Relaxed structures: SnSe2

Biaxial strain was applied to SnSe2 in the (0001) plane. Positive strain is tensile. The atoms and the rest of the lattice relaxed, so that the only stress is the imposed one.

SnSe2 (P-3m1), -1.5% biaxial strain in the (0001) plane, relaxed in r2SCAN+D3(BJ) (VASP):
{"group": "P-3m1", "cell": {"a": 3.769, "c": 6.299}, "sites": [["Se", "2d", "1/3", "2/3", 0.2529], ["Sn", "1a", 0, 0, 0]]}

SnSe2 (P-3m1), -1.5% biaxial strain in the (0001) plane, relaxed in rev-vdW-DF2 (VASP):
{"group": "P-3m1", "cell": {"a": 3.808, "c": 6.195}, "sites": [["Se", "2d", "1/3", "2/3", 0.2613], ["Sn", "1a", 0, 0, 0]]}

SnSe2 (P-3m1), -1.5% biaxial strain in the (0001) plane, relaxed in r2SCAN+rVV10 (VASP):
{"group": "P-3m1", "cell": {"a": 3.766, "c": 6.319}, "sites": [["Se", "2d", "1/3", "2/3", 0.2525], ["Sn", "1a", 0, 0, 0]]}

SnSe2 (P-3m1), +1.5% biaxial strain in the (0001) plane, relaxed in r2SCAN+D3(BJ) (VASP):
{"group": "P-3m1", "cell": {"a": 3.883, "c": 6.133}, "sites": [["Se", "2d", "1/3", "2/3", 0.2536], ["Sn", "1a", 0, 0, 0]]}

SnSe2 (P-3m1), +1.5% biaxial strain in the (0001) plane, relaxed in rev-vdW-DF2 (VASP):
{"group": "P-3m1", "cell": {"a": 3.924, "c": 5.976}, "sites": [["Se", "2d", "1/3", "2/3", 0.2648], ["Sn", "1a", 0, 0, 0]]}

SnSe2 (P-3m1), +3% biaxial strain in the (0001) plane, relaxed in r2SCAN+D3(BJ) (VASP):
{"group": "P-3m1", "cell": {"a": 3.941, "c": 6.036}, "sites": [["Se", "2d", "1/3", "2/3", 0.2546], ["Sn", "1a", 0, 0, 0]]}

SnSe2 (P-3m1), +3% biaxial strain in the (0001) plane, relaxed in rev-vdW-DF2 (VASP):
{"group": "P-3m1", "cell": {"a": 3.982, "c": 5.826}, "sites": [["Se", "2d", "1/3", "2/3", 0.2683], ["Sn", "1a", 0, 0, 0]]}

SnSe2 (P-3m1), +3% biaxial strain in the (0001) plane, other dimensions held, relaxed in r2SCAN+D3(BJ) (VASP):
{"group": "P-3m1", "cell": {"a": 3.941, "c": 6.222}, "sites": [["Se", "2d", "1/3", "2/3", 0.2477], ["Sn", "1a", 0, 0, 0]]}

SnSe2 (P-3m1), +3% biaxial strain in the (0001) plane, other dimensions held, relaxed in rev-vdW-DF2 (VASP):
{"group": "P-3m1", "cell": {"a": 3.982, "c": 6.094}, "sites": [["Se", "2d", "1/3", "2/3", 0.2576], ["Sn", "1a", 0, 0, 0]]}
